Monoclinic Mn3Al2O6 from first principles

The starting structure is that of Zn3InGaO6 (R3m), with Zn replaced by Mn, In replaced by Al, and Ga replaced by Al.

Method
VASP relaxed the atoms and the lattice in PBE+U, with PBE PAW potentials (O, Al, Mn_pv), a 520 eV cutoff, Gaussian smearing of 0.05 eV, U = 3.9 eV on Mn d and 7×4×7 k-points along the computed cell's own vectors. r2SCAN was run once at that geometry, with no U, from the same starting spins. The spins are collinear and spin–orbit coupling is left out, so no moment has an orbital part. An atom's moment is the part within a sphere round it, so the atoms' moments needn't add up to the cell's. In a test, such moments on V to Ni lay typically 0.2 to 0.4 μB from measured ordered moments. In a test, a search of spin orders like the one below ended with antiparallel spins for three in four known antiferromagnets, and with parallel ones for seven in eight ferromagnets.

Computing times, on virtual CPUs of a shared server
Method | k-points | Work | Runs | Total CPU time
PBE+U (VASP) | 7×4×7 | 1 cell of 22 atoms, relaxed | 9 | 7.1 h
r2SCAN (VASP) | 7×4×7 | 1 cell of 22 atoms, fixed geometry | 1 | 78 min
A total includes any relaxation, mostly from another method's geometry, and further runs for band edges, spin states, other properties or references, whose cells and meshes can differ.

The PBE+U formation energy is against the pure elements, each relaxed by the same method but with no U on Mn. It includes the fitted corrections of Wang et al. (2021) that the Materials Project uses: −0.687 eV for each O and −1.668 eV for each Mn. In a test on known compounds, such values lay typically 0.05 eV per atom from measured enthalpies, and over 0.18 in one case of ten. It doesn't show whether the crystal is stable against other compounds.

Structure
The crystal is monoclinic (Cm). Its 22-atom cell in fractional coordinates:
a, b, c = 3.209, 5.447, 14.649 Å; α, β, γ = 86.01°, 96.29°, 90°
O 0.8701 0.0431 0.7403
O 0.637 0.4574 0.274
O 0.7689 0.4083 0.5379
O 0.7028 0.0943 0.4057
O 0.5351 0.1588 0.0703
O 0.9721 0.3429 0.9443
O 0.3701 0.5431 0.7403
O 0.137 0.9574 0.274
O 0.2689 0.9083 0.5379
O 0.2028 0.5943 0.4057
O 0.0351 0.6588 0.0703
O 0.4721 0.8429 0.9443
Al 0.7032 0.4303 0.4065
Al 0.5039 0.5009 0.0078
Al 0.2032 0.9303 0.4065
Al 0.0039 0.0009 0.0078
Mn 0.9002 0.3675 0.8004
Mn 0.6076 0.1339 0.2152
Mn 0.7989 0.0625 0.5978
Mn 0.4002 0.8675 0.8004
Mn 0.1076 0.6339 0.2152
Mn 0.2989 0.5625 0.5978

Spin moments in μB, in the same order of atoms:
PBE+U: −0.02 0.03 −0.03 0.00 −0.01 0.01 0.02 −0.03 0.03 0.00 0.01 −0.01 0.00 0.00 0.00 0.00 4.48 −4.50 4.49 −4.48 4.50 −4.49
r2SCAN: −0.02 0.05 −0.05 0.00 −0.03 0.03 0.02 −0.05 0.05 0.00 0.03 −0.03 0.00 0.00 0.00 0.00 4.33 −4.35 4.34 −4.33 4.35 −4.34

Results
Property | Method and value
Net spin moment of the 22-atom cell | PBE+U gives 0.00 μB, r2SCAN gives 0.00 μB
Formation energy | PBE+U gives −2.525 eV/atom
Volume | PBE+U gives 11.54 Å³ per atom

In PBE+U the state given has antiparallel spins that cancel, and a gap at the computed k-points. Its spins started with sizes of 5 μB on Mn. The cell was doubled to hold this order. The crystal was first relaxed from a start with parallel spins, and two other patterns of signs were then tried at that geometry. The lower lay 144 meV per atom of Mn below the first state, so it was relaxed in its turn and is the one given. The first had parallel spins, with a net moment of 30.00 μB for this cell. An order that wasn't tried may lie lower. The relaxation kept the symmetry of the atoms and their starting spins. Any distortions of under 0.02 Å were then averaged out. The crystal started in the space group R3m and ended in Cm. That change may belong to this one state at 0 K, and need not be seen in a sample.